Relaxed structures: ScPtPdZn

In ScPtPdZn, every Sc atom was replaced by Ti, Zr or Hf. Each began in the structure of ScPtPdZn, and the atoms and the lattice relaxed within its symmetry.

ScPtPdZn (I-4m2), relaxed in BLYP (VASP):
{"group": "I-4m2", "cell": {"a": 4.268, "c": 7.453}, "sites": [["Pd", "2d", 0, 0.5, 0.75], ["Pt", "2c", 0, 0.5, 0.25], ["Sc", "2a", 0, 0, 0], ["Zn", "2b", 0, 0, 0.5]]}

ScPtPdZn (I-4m2), relaxed in optB88-vdW (CP2K):
{"group": "I-4m2", "cell": {"a": 4.167, "c": 7.388}, "sites": [["Pd", "2d", 0, 0.5, 0.75], ["Pt", "2c", 0, 0.5, 0.25], ["Sc", "2a", 0, 0, 0], ["Zn", "2b", 0, 0, 0.5]]}

TiPtPdZn (I-4m2), relaxed in PBEsol (our DFT code):
{"group": "I-4m2", "cell": {"a": 3.931, "c": 7.419}, "sites": [["Pd", "2d", 0, 0.5, 0.75], ["Pt", "2c", 0, 0.5, 0.25], ["Ti", "2a", 0, 0, 0], ["Zn", "2b", 0, 0, 0.5]]}

TiPtPdZn (I-4m2), relaxed in BLYP (VASP):
{"group": "I-4m2", "cell": {"a": 4.097, "c": 7.532}, "sites": [["Pd", "2d", 0, 0.5, 0.75], ["Pt", "2c", 0, 0.5, 0.25], ["Ti", "2a", 0, 0, 0], ["Zn", "2b", 0, 0, 0.5]]}

TiPtPdZn (I-4m2), relaxed in optB88-vdW (CP2K):
{"group": "I-4m2", "cell": {"a": 4.018, "c": 7.447}, "sites": [["Pd", "2d", 0, 0.5, 0.75], ["Pt", "2c", 0, 0.5, 0.25], ["Ti", "2a", 0, 0, 0], ["Zn", "2b", 0, 0, 0.5]]}

ZrPtPdZn (I-4m2), relaxed in PBEsol (our DFT code):
{"group": "I-4m2", "cell": {"a": 4.054, "c": 7.678}, "sites": [["Pd", "2d", 0, 0.5, 0.75], ["Pt", "2c", 0, 0.5, 0.25], ["Zn", "2b", 0, 0, 0.5], ["Zr", "2a", 0, 0, 0]]}

ZrPtPdZn (I-4m2), relaxed in BLYP (VASP):
{"group": "I-4m2", "cell": {"a": 4.285, "c": 7.622}, "sites": [["Pd", "2d", 0, 0.5, 0.75], ["Pt", "2c", 0, 0.5, 0.25], ["Zn", "2b", 0, 0, 0.5], ["Zr", "2a", 0, 0, 0]]}

ZrPtPdZn (I-4m2), relaxed in optB88-vdW (CP2K):
{"group": "I-4m2", "cell": {"a": 4.155, "c": 7.663}, "sites": [["Pd", "2d", 0, 0.5, 0.75], ["Pt", "2c", 0, 0.5, 0.25], ["Zn", "2b", 0, 0, 0.5], ["Zr", "2a", 0, 0, 0]]}

HfPtPdZn (I-4m2), relaxed in PBEsol (our DFT code):
{"group": "I-4m2", "cell": {"a": 4.037, "c": 7.645}, "sites": [["Hf", "2a", 0, 0, 0], ["Pd", "2d", 0, 0.5, 0.75], ["Pt", "2c", 0, 0.5, 0.25], ["Zn", "2b", 0, 0, 0.5]]}

HfPtPdZn (I-4m2), relaxed in BLYP (VASP):
{"group": "I-4m2", "cell": {"a": 4.243, "c": 7.627}, "sites": [["Hf", "2a", 0, 0, 0], ["Pd", "2d", 0, 0.5, 0.75], ["Pt", "2c", 0, 0.5, 0.25], ["Zn", "2b", 0, 0, 0.5]]}

HfPtPdZn (I-4m2), relaxed in optB88-vdW (CP2K):
{"group": "I-4m2", "cell": {"a": 4.136, "c": 7.599}, "sites": [["Hf", "2a", 0, 0, 0], ["Pd", "2d", 0, 0.5, 0.75], ["Pt", "2c", 0, 0.5, 0.25], ["Zn", "2b", 0, 0, 0.5]]}

TiPtPdZn (I-4m2), held on the lattice of ScPtPdZn, relaxed in r2SCAN (our DFT code):
{"group": "I-4m2", "cell": {"a": 4.127, "c": 7.336}, "sites": [["Pd", "2d", 0, 0.5, 0.75], ["Pt", "2c", 0, 0.5, 0.25], ["Ti", "2a", 0, 0, 0], ["Zn", "2b", 0, 0, 0.5]]}

TiPtPdZn (I-4m2), held on the lattice of ScPtPdZn, relaxed in PBEsol (our DFT code):
{"group": "I-4m2", "cell": {"a": 4.083, "c": 7.339}, "sites": [["Pd", "2d", 0, 0.5, 0.75], ["Pt", "2c", 0, 0.5, 0.25], ["Ti", "2a", 0, 0, 0], ["Zn", "2b", 0, 0, 0.5]]}

TiPtPdZn (I-4m2), held on the lattice of ScPtPdZn, relaxed in BLYP (VASP):
{"group": "I-4m2", "cell": {"a": 4.267, "c": 7.453}, "sites": [["Pd", "2d", 0, 0.5, 0.75], ["Pt", "2c", 0, 0.5, 0.25], ["Ti", "2a", 0, 0, 0], ["Zn", "2b", 0, 0, 0.5]]}

TiPtPdZn (I-4m2), held on the lattice of ScPtPdZn, relaxed in optB88-vdW (CP2K):
{"group": "I-4m2", "cell": {"a": 4.166, "c": 7.389}, "sites": [["Pd", "2d", 0, 0.5, 0.75], ["Pt", "2c", 0, 0.5, 0.25], ["Ti", "2a", 0, 0, 0], ["Zn", "2b", 0, 0, 0.5]]}
